Relaxed structures: HfO2

Hydrostatic pressure was applied to HfO2. The atoms and the lattice relaxed at each pressure.

HfO2 (Pca21), at 7.5 GPa, relaxed in r2SCAN (VASP):
{"group": "Pca2_1", "cell": {"a": 5.171, "b": 4.962, "c": 4.98}, "sites": [["Hf", "4a", 0.0331, 0.2685, 0.244], ["O", "4a", 0.1285, 0.076, 0.8749], ["O", "4a", 0.238, 0.5433, 0.4942]]}

HfO2 (Pca21), at 7.5 GPa, relaxed in PBEsol (VASP):
{"group": "Pca2_1", "cell": {"a": 5.158, "b": 4.95, "c": 4.961}, "sites": [["Hf", "4a", 0.0337, 0.2691, 0.2451], ["O", "4a", 0.1271, 0.0779, 0.8738], ["O", "4a", 0.2392, 0.5445, 0.4941]]}
